Relaxed structures: Zn8S5Te3

In Zn8S5Te3, one Zn atom in 32 (site 6 of 8) was replaced by Cd or Hg. All runs used one cell of 64 atoms, in which the atoms and the lattice relaxed.

Zn8S5Te3 (P3m1), relaxed in HSE06:
{"group": "P3m1", "cell": {"a": 4.031, "c": 26.394}, "sites": [["S", "1b", "1/3", "2/3", 0.2904], ["S", "1b", "1/3", "2/3", 0.5214], ["S", "1c", "2/3", "1/3", 0.1749], ["S", "1c", "2/3", "1/3", 0.4059], ["S", "1c", "2/3", "1/3", 0.6369], ["Te", "1b", "1/3", "2/3", 0.0482], ["Te", "1b", "1/3", "2/3", 0.767], ["Te", "1c", "2/3", "1/3", 0.9075], ["Zn", "1b", "1/3", "2/3", 0.1489], ["Zn", "1b", "1/3", "2/3", 0.3797], ["Zn", "1b", "1/3", "2/3", 0.6107], ["Zn", "1b", "1/3", "2/3", 0.8665], ["Zn", "1c", "2/3", "1/3", 0.0071], ["Zn", "1c", "2/3", "1/3", 0.2642], ["Zn", "1c", "2/3", "1/3", 0.4952], ["Zn", "1c", "2/3", "1/3", 0.7255]]}

Zn8S5Te3 (P3m1), relaxed in r2SCAN+SOC:
{"group": "P3m1", "cell": {"a": 4.007, "c": 26.256}, "sites": [["S", "1b", "1/3", "2/3", 0.2905], ["S", "1b", "1/3", "2/3", 0.5214], ["S", "1c", "2/3", "1/3", 0.175], ["S", "1c", "2/3", "1/3", 0.4059], ["S", "1c", "2/3", "1/3", 0.6369], ["Te", "1b", "1/3", "2/3", 0.0483], ["Te", "1b", "1/3", "2/3", 0.7669], ["Te", "1c", "2/3", "1/3", 0.9075], ["Zn", "1b", "1/3", "2/3", 0.149], ["Zn", "1b", "1/3", "2/3", 0.3797], ["Zn", "1b", "1/3", "2/3", 0.6107], ["Zn", "1b", "1/3", "2/3", 0.8664], ["Zn", "1c", "2/3", "1/3", 0.007], ["Zn", "1c", "2/3", "1/3", 0.2643], ["Zn", "1c", "2/3", "1/3", 0.4952], ["Zn", "1c", "2/3", "1/3", 0.7253]]}

Cd substituting for Zn (site 6 of 8) in Zn8S5Te3 (P3m1), 1 in 32, relaxed in HSE06:
{"group": "P3m1", "cell": {"a": 8.085, "c": 26.44}, "sites": [["Cd", "1a", 0, 0, 0.6187], ["S", "1a", 0, 0, 0.4787], ["S", "1a", 0, 0, 0.7146], ["S", "1b", "1/3", "2/3", 0.362], ["S", "1b", "1/3", "2/3", 0.5941], ["S", "1b", "1/3", "2/3", 0.8258], ["S", "3d", 0.0015, 0.5008, 0.4772], ["S", "3d", 0.3329, 0.1664, 0.3626], ["S", "3d", 0.3347, 0.1674, 0.8265], ["S", "3d", 0.3505, 0.1752, 0.5921], ["S", "3d", 0.5, 0, 0.71], ["Te", "1a", 0, 0, 0.2328], ["Te", "1a", 0, 0, 0.9522], ["Te", "1b", "1/3", "2/3", 0.0931], ["Te", "3d", 0.0004, 0.5002, 0.9527], ["Te", "3d", 0.3332, 0.1666, 0.0927], ["Te", "3d", 0.5003, 0.0006, 0.2329], ["Zn", "1a", 0, 0, 0.1334], ["Zn", "1a", 0, 0, 0.3893], ["Zn", "1a", 0, 0, 0.8513], ["Zn", "1b", "1/3", "2/3", 0.2735], ["Zn", "1b", "1/3", "2/3", 0.5046], ["Zn", "1b", "1/3", "2/3", 0.7365], ["Zn", "1b", "1/3", "2/3", 0.9936], ["Zn", "3d", 0.0004, 0.5002, 0.8522], ["Zn", "3d", 0.0008, 0.5004, 0.3882], ["Zn", "3d", 0.3329, 0.1664, 0.9931], ["Zn", "3d", 0.3329, 0.1665, 0.2741], ["Zn", "3d", 0.335, 0.1675, 0.7374], ["Zn", "3d", 0.3371, 0.1685, 0.5031], ["Zn", "3d", 0.5002, 0.0005, 0.1334], ["Zn", "3d", 0.5003, 0.0006, 0.6206]]}

Cd substituting for Zn (site 6 of 8) in Zn8S5Te3 (P3m1), 1 in 32, relaxed in PBEsol:
{"group": "P3m1", "cell": {"a": 7.978, "c": 26.133}, "sites": [["Cd", "1a", 0, 0, 0.6189], ["S", "1a", 0, 0, 0.4788], ["S", "1a", 0, 0, 0.715], ["S", "1b", "1/3", "2/3", 0.3621], ["S", "1b", "1/3", "2/3", 0.5941], ["S", "1b", "1/3", "2/3", 0.8257], ["S", "3d", 0.0001, 0.5, 0.71], ["S", "3d", 0.0017, 0.5008, 0.4773], ["S", "3d", 0.3329, 0.1664, 0.3628], ["S", "3d", 0.3349, 0.1674, 0.8264], ["S", "3d", 0.3513, 0.1756, 0.592], ["Te", "1a", 0, 0, 0.2328], ["Te", "1a", 0, 0, 0.9518], ["Te", "1b", "1/3", "2/3", 0.093], ["Te", "3d", 0.0004, 0.5002, 0.9525], ["Te", "3d", 0.3331, 0.1666, 0.0925], ["Te", "3d", 0.5003, 0.0007, 0.2328], ["Zn", "1a", 0, 0, 0.1336], ["Zn", "1a", 0, 0, 0.3892], ["Zn", "1a", 0, 0, 0.851], ["Zn", "1b", "1/3", "2/3", 0.2738], ["Zn", "1b", "1/3", "2/3", 0.5045], ["Zn", "1b", "1/3", "2/3", 0.7364], ["Zn", "1b", "1/3", "2/3", 0.9939], ["Zn", "3d", 0.0004, 0.5002, 0.852], ["Zn", "3d", 0.0009, 0.5004, 0.3881], ["Zn", "3d", 0.3327, 0.1664, 0.9933], ["Zn", "3d", 0.3329, 0.1665, 0.2745], ["Zn", "3d", 0.3355, 0.1677, 0.7372], ["Zn", "3d", 0.3369, 0.1684, 0.503], ["Zn", "3d", 0.5001, 0.0002, 0.6206], ["Zn", "3d", 0.5003, 0.0006, 0.1336]]}

Cd substituting for Zn (site 6 of 8) in Zn8S5Te3 (P3m1), 1 in 32, relaxed in r2SCAN:
{"group": "P3m1", "cell": {"a": 8.04, "c": 26.299}, "sites": [["Cd", "1a", 0, 0, 0.6187], ["S", "1a", 0, 0, 0.4787], ["S", "1a", 0, 0, 0.715], ["S", "1b", "1/3", "2/3", 0.3619], ["S", "1b", "1/3", "2/3", 0.594], ["S", "1b", "1/3", "2/3", 0.8257], ["S", "3d", 0.0016, 0.5008, 0.4771], ["S", "3d", 0.3329, 0.1664, 0.3626], ["S", "3d", 0.3349, 0.1674, 0.8264], ["S", "3d", 0.3514, 0.1757, 0.5919], ["S", "3d", 0.5, 0, 0.7099], ["Te", "1a", 0, 0, 0.2328], ["Te", "1a", 0, 0, 0.9521], ["Te", "1b", "1/3", "2/3", 0.0931], ["Te", "3d", 0.0004, 0.5002, 0.9527], ["Te", "3d", 0.3332, 0.1666, 0.0927], ["Te", "3d", 0.5003, 0.0006, 0.2329], ["Zn", "1a", 0, 0, 0.1335], ["Zn", "1a", 0, 0, 0.3892], ["Zn", "1a", 0, 0, 0.8513], ["Zn", "1b", "1/3", "2/3", 0.2736], ["Zn", "1b", "1/3", "2/3", 0.5046], ["Zn", "1b", "1/3", "2/3", 0.7364], ["Zn", "1b", "1/3", "2/3", 0.9938], ["Zn", "3d", 0.0003, 0.5002, 0.8522], ["Zn", "3d", 0.0009, 0.5004, 0.3881], ["Zn", "3d", 0.3328, 0.1664, 0.9933], ["Zn", "3d", 0.3329, 0.1665, 0.2742], ["Zn", "3d", 0.3353, 0.1676, 0.7374], ["Zn", "3d", 0.3371, 0.1686, 0.503], ["Zn", "3d", 0.5002, 0.0005, 0.1335], ["Zn", "3d", 0.5003, 0.0005, 0.6206]]}

Cd substituting for Zn (site 6 of 8) in Zn8S5Te3 (P3m1), 1 in 32, relaxed in r2SCAN+SOC:
{"group": "P3m1", "cell": {"a": 8.039, "c": 26.301}, "sites": [["Cd", "1a", 0, 0, 0.6185], ["S", "1a", 0, 0, 0.4788], ["S", "1a", 0, 0, 0.7148], ["S", "1b", "1/3", "2/3", 0.362], ["S", "1b", "1/3", "2/3", 0.594], ["S", "1b", "1/3", "2/3", 0.8257], ["S", "3d", 0, 0.5, 0.7099], ["S", "3d", 0.0017, 0.5008, 0.4771], ["S", "3d", 0.3328, 0.1664, 0.3627], ["S", "3d", 0.3349, 0.1674, 0.8264], ["S", "3d", 0.3518, 0.1759, 0.5919], ["Te", "1a", 0, 0, 0.2329], ["Te", "1a", 0, 0, 0.9521], ["Te", "1b", "1/3", "2/3", 0.0931], ["Te", "3d", 0.0004, 0.5002, 0.9527], ["Te", "3d", 0.3332, 0.1666, 0.0927], ["Te", "3d", 0.5003, 0.0006, 0.2329], ["Zn", "1a", 0, 0, 0.1335], ["Zn", "1a", 0, 0, 0.3893], ["Zn", "1a", 0, 0, 0.8512], ["Zn", "1b", "1/3", "2/3", 0.2736], ["Zn", "1b", "1/3", "2/3", 0.5046], ["Zn", "1b", "1/3", "2/3", 0.7364], ["Zn", "1b", "1/3", "2/3", 0.9938], ["Zn", "3d", 0.0003, 0.5002, 0.8521], ["Zn", "3d", 0.0009, 0.5004, 0.3881], ["Zn", "3d", 0.3328, 0.1664, 0.9932], ["Zn", "3d", 0.3329, 0.1665, 0.2743], ["Zn", "3d", 0.3352, 0.1676, 0.7373], ["Zn", "3d", 0.3373, 0.1687, 0.5031], ["Zn", "3d", 0.5002, 0.0005, 0.6206], ["Zn", "3d", 0.5003, 0.0005, 0.1336]]}

Hg substituting for Zn (site 6 of 8) in Zn8S5Te3 (P3m1), 1 in 32, relaxed in HSE06:
{"group": "P3m1", "cell": {"a": 8.084, "c": 26.455}, "sites": [["Hg", "1a", 0, 0, 0.6194], ["S", "1a", 0, 0, 0.4783], ["S", "1a", 0, 0, 0.7157], ["S", "1b", "1/3", "2/3", 0.3619], ["S", "1b", "1/3", "2/3", 0.594], ["S", "1b", "1/3", "2/3", 0.8258], ["S", "3d", 0.0016, 0.5008, 0.4771], ["S", "3d", 0.333, 0.1665, 0.3625], ["S", "3d", 0.335, 0.1675, 0.8266], ["S", "3d", 0.3513, 0.1757, 0.5918], ["S", "3d", 0.5, 0.0001, 0.71], ["Te", "1a", 0, 0, 0.2328], ["Te", "1a", 0, 0, 0.9522], ["Te", "1b", "1/3", "2/3", 0.0931], ["Te", "3d", 0.0004, 0.5002, 0.9528], ["Te", "3d", 0.3332, 0.1666, 0.0927], ["Te", "3d", 0.5003, 0.0005, 0.2328], ["Zn", "1a", 0, 0, 0.1334], ["Zn", "1a", 0, 0, 0.389], ["Zn", "1a", 0, 0, 0.8514], ["Zn", "1b", "1/3", "2/3", 0.2735], ["Zn", "1b", "1/3", "2/3", 0.5044], ["Zn", "1b", "1/3", "2/3", 0.7366], ["Zn", "1b", "1/3", "2/3", 0.9937], ["Zn", "3d", 0.0004, 0.5002, 0.8523], ["Zn", "3d", 0.0008, 0.5004, 0.3881], ["Zn", "3d", 0.3328, 0.1664, 0.9932], ["Zn", "3d", 0.333, 0.1665, 0.274], ["Zn", "3d", 0.3358, 0.1679, 0.7376], ["Zn", "3d", 0.3363, 0.1682, 0.5029], ["Zn", "3d", 0.5, 0, 0.6206], ["Zn", "3d", 0.5002, 0.0005, 0.1334]]}

Hg substituting for Zn (site 6 of 8) in Zn8S5Te3 (P3m1), 1 in 32, relaxed in PBEsol:
{"group": "P3m1", "cell": {"a": 7.978, "c": 26.149}, "sites": [["Hg", "1a", 0, 0, 0.6194], ["S", "1a", 0, 0, 0.4785], ["S", "1a", 0, 0, 0.7163], ["S", "1b", "1/3", "2/3", 0.3619], ["S", "1b", "1/3", "2/3", 0.594], ["S", "1b", "1/3", "2/3", 0.8258], ["S", "3d", 0.0001, 0.5, 0.71], ["S", "3d", 0.0018, 0.5009, 0.4771], ["S", "3d", 0.333, 0.1665, 0.3627], ["S", "3d", 0.3352, 0.1676, 0.8266], ["S", "3d", 0.3528, 0.1764, 0.5917], ["Te", "1a", 0, 0, 0.2327], ["Te", "1a", 0, 0, 0.9517], ["Te", "1b", "1/3", "2/3", 0.093], ["Te", "3d", 0.0005, 0.5002, 0.9526], ["Te", "3d", 0.3331, 0.1665, 0.0925], ["Te", "3d", 0.5003, 0.0007, 0.2327], ["Zn", "1a", 0, 0, 0.1337], ["Zn", "1a", 0, 0, 0.3891], ["Zn", "1a", 0, 0, 0.851], ["Zn", "1b", "1/3", "2/3", 0.2737], ["Zn", "1b", "1/3", "2/3", 0.5044], ["Zn", "1b", "1/3", "2/3", 0.7365], ["Zn", "1b", "1/3", "2/3", 0.994], ["Zn", "3d", 0.0004, 0.5002, 0.6206], ["Zn", "3d", 0.0005, 0.5002, 0.8522], ["Zn", "3d", 0.0009, 0.5005, 0.388], ["Zn", "3d", 0.3326, 0.1663, 0.9933], ["Zn", "3d", 0.333, 0.1665, 0.2744], ["Zn", "3d", 0.3363, 0.1682, 0.5028], ["Zn", "3d", 0.3363, 0.1682, 0.7375], ["Zn", "3d", 0.5003, 0.0007, 0.1336]]}

Hg substituting for Zn (site 6 of 8) in Zn8S5Te3 (P3m1), 1 in 32, relaxed in r2SCAN:
{"group": "P3m1", "cell": {"a": 8.04, "c": 26.313}, "sites": [["Hg", "1a", 0, 0, 0.6193], ["S", "1a", 0, 0, 0.4784], ["S", "1a", 0, 0, 0.7163], ["S", "1b", "1/3", "2/3", 0.3618], ["S", "1b", "1/3", "2/3", 0.5939], ["S", "1b", "1/3", "2/3", 0.8258], ["S", "3d", 0, 0.5, 0.7099], ["S", "3d", 0.0017, 0.5009, 0.4769], ["S", "3d", 0.333, 0.1665, 0.3625], ["S", "3d", 0.3352, 0.1676, 0.8267], ["S", "3d", 0.3533, 0.1767, 0.5916], ["Te", "1a", 0, 0, 0.2328], ["Te", "1a", 0, 0, 0.9521], ["Te", "1b", "1/3", "2/3", 0.0931], ["Te", "3d", 0.0004, 0.5002, 0.9529], ["Te", "3d", 0.3331, 0.1666, 0.0927], ["Te", "3d", 0.5003, 0.0006, 0.2328], ["Zn", "1a", 0, 0, 0.1335], ["Zn", "1a", 0, 0, 0.389], ["Zn", "1a", 0, 0, 0.8513], ["Zn", "1b", "1/3", "2/3", 0.2734], ["Zn", "1b", "1/3", "2/3", 0.5044], ["Zn", "1b", "1/3", "2/3", 0.7366], ["Zn", "1b", "1/3", "2/3", 0.9939], ["Zn", "3d", 0.0001, 0.5001, 0.6206], ["Zn", "3d", 0.0004, 0.5002, 0.8524], ["Zn", "3d", 0.0009, 0.5005, 0.388], ["Zn", "3d", 0.3327, 0.1664, 0.9933], ["Zn", "3d", 0.333, 0.1665, 0.2741], ["Zn", "3d", 0.3361, 0.1681, 0.7376], ["Zn", "3d", 0.3365, 0.1683, 0.5027], ["Zn", "3d", 0.5003, 0.0005, 0.1335]]}

Hg substituting for Zn (site 6 of 8) in Zn8S5Te3 (P3m1), 1 in 32, relaxed in r2SCAN+SOC:
{"group": "P3m1", "cell": {"a": 8.038, "c": 26.317}, "sites": [["Hg", "1a", 0, 0, 0.6193], ["S", "1a", 0, 0, 0.4784], ["S", "1a", 0, 0, 0.716], ["S", "1b", "1/3", "2/3", 0.3618], ["S", "1b", "1/3", "2/3", 0.5939], ["S", "1b", "1/3", "2/3", 0.8257], ["S", "3d", 0, 0.5, 0.7099], ["S", "3d", 0.0017, 0.5008, 0.477], ["S", "3d", 0.333, 0.1665, 0.3625], ["S", "3d", 0.3351, 0.1676, 0.8265], ["S", "3d", 0.3526, 0.1763, 0.5917], ["Te", "1a", 0, 0, 0.2328], ["Te", "1a", 0, 0, 0.9521], ["Te", "1b", "1/3", "2/3", 0.0931], ["Te", "3d", 0.0004, 0.5002, 0.9528], ["Te", "3d", 0.3332, 0.1666, 0.0926], ["Te", "3d", 0.5003, 0.0005, 0.2328], ["Zn", "1a", 0, 0, 0.1336], ["Zn", "1a", 0, 0, 0.3891], ["Zn", "1a", 0, 0, 0.8513], ["Zn", "1b", "1/3", "2/3", 0.2736], ["Zn", "1b", "1/3", "2/3", 0.5044], ["Zn", "1b", "1/3", "2/3", 0.7365], ["Zn", "1b", "1/3", "2/3", 0.9938], ["Zn", "3d", 0.0002, 0.5001, 0.6206], ["Zn", "3d", 0.0004, 0.5002, 0.8523], ["Zn", "3d", 0.0009, 0.5004, 0.3881], ["Zn", "3d", 0.3327, 0.1664, 0.9933], ["Zn", "3d", 0.333, 0.1665, 0.2742], ["Zn", "3d", 0.3361, 0.168, 0.7375], ["Zn", "3d", 0.3364, 0.1682, 0.5028], ["Zn", "3d", 0.5003, 0.0005, 0.1335]]}
